Relaxed structures: Ba2PdHgO4

In Ba2PdHgO4, every Ba atom was replaced by Ca, Sr or Pb. Each began in the structure of Ba2PdHgO4, and the atoms and the lattice relaxed within its symmetry.

Pb2PdHgO4 (P4/mmm), held on the lattice of Ba2PdHgO4, relaxed in PBEsol (Quantum ESPRESSO):
{"group": "P4/mmm", "cell": {"a": 3.971, "c": 9.693}, "sites": [["Hg", "1a", 0, 0, 0], ["O", "2e", 0, 0.5, 0.5], ["O", "2g", 0, 0, 0.2065], ["Pb", "2h", 0.5, 0.5, 0.3121], ["Pd", "1b", 0, 0, 0.5]]}
